Cd2Nb2O7 (C2/m)

This crystal was modelled from Mg2Nb2O7 (C2/m) by replacing Mg by Cd.

How was it computed?
The geometry is from HSE06 (VASP, 520 eV cutoff) under symmetry constraints. Single-point runs followed with rMS-RPBEl (VASP). Values from r2SCAN (VASP) and the machine-learned potential MACE-MPA-0 follow a separate relaxation.

Computing times, on virtual CPUs of a shared Intel Xeon server
Method | k-points | One run
HSE06 (VASP) | 3×3×3 | 8.9 min on 16 CPUs
r2SCAN (VASP) | 5×5×5 | 4.4 min on 6 CPUs
rMS-RPBEl (VASP) | 5×5×5 | 3.5 min on 2 CPUs
RS-DDH (VASP) | 3×3×3 | 4.6 min on 16 CPUs
HSE06+BSE (VASP) | 5×5×5 | 23 min on 16 CPUs
MACE-MPA-0 | n/a | under 1 s on 1 CPU
One run is the wall time to compute the 11-atom cell from scratch, at fixed geometry with those k-points, plus any analysis of its bands, orbitals and charges, which differs between methods. One run of RS-DDH (VASP) leaves out the run for its permittivity. Semilocal runs correct the energies, forces and stresses of HSE06 (VASP) for a coarse k-mesh, and a single run's time leaves them out. The time of a method with +BSE in its name includes its semilocal bands and screening, but not the run whose gap it borrows.

rMS-RPBEl is a regularised meta-GGA “made simple”, meant for molecules on metals. rMS-RPBEl typically makes a semiconductor's gap 0.8 eV too narrow. The HSE06 k-mesh is coarse, which can put its gap about 0.05 eV off.

What does the calculation predict?
Property | HSE06 | r2SCAN | MACE-MPA-0 | rMS-RPBEl
Band gap (eV) | 4.90 | 3.74 | n/a | 3.59
Formation energy (eV/atom) | −2.250 | −2.371 | −2.190 | n/a
Volume per atom (Å³) | 15.53 | 15.48 | 16.34 | n/a
Bulk modulus (GPa) | n/a | n/a | 71 | n/a
Harmonic-mean electron mass (m_e) | n/a | 1.441 | n/a | 1.389

In HSE06 the gap is direct. mBJ in the program VASP has no result, as it failed a test of convergence. Excitons were added by the Bethe-Salpeter equation (HSE06+BSE, in VASP), on r2SCAN bands moved rigidly to the gap of HSE06. In tests, such excitons' binding energies lay 10 to 90% above those of published calculations. The ions are held still. In a polar crystal their screening weakens the real binding, at times severalfold if it is well under 1 eV. The equation's k-mesh and limited bands can put its refractive index 5% off, or 10% near the absorption edge. HSE06's gap is often 1 to 3 eV too narrow in a wide-gap crystal, and about 1 eV in a thin film, which puts the excitons too low by as much, and an index up to 15% too high. In HSE06+BSE, the lowest direct exciton's binding energy is 0.89 eV, the lowest bright exciton's energy is 4.01 eV and the mean refractive index at 589 nm is 2.05. The binding energy counts from the smallest direct gap, and that exciton is bright.

What is known of its stability?
At 0 K, MACE-MPA-0 finds no imaginary vibration at the zone centre.

Where are the atoms?
Monoclinic, C2/m (No. 12), with a = 6.760 Å, b = 9.460 Å, c = 5.447 Å, β = 101.2°
O 2c (0, 0, 1/2), 4i (0.568, 0, 0.292), 8j (0.230, 0.162, 0.209)
Cd 4g (0, 0.311, 0)
Nb 4i (0.251, 0, 0.395)

Nb has 5 O at 1.82 to 2.31 Å; Cd has 6 O at 2.24 to 2.38 Å.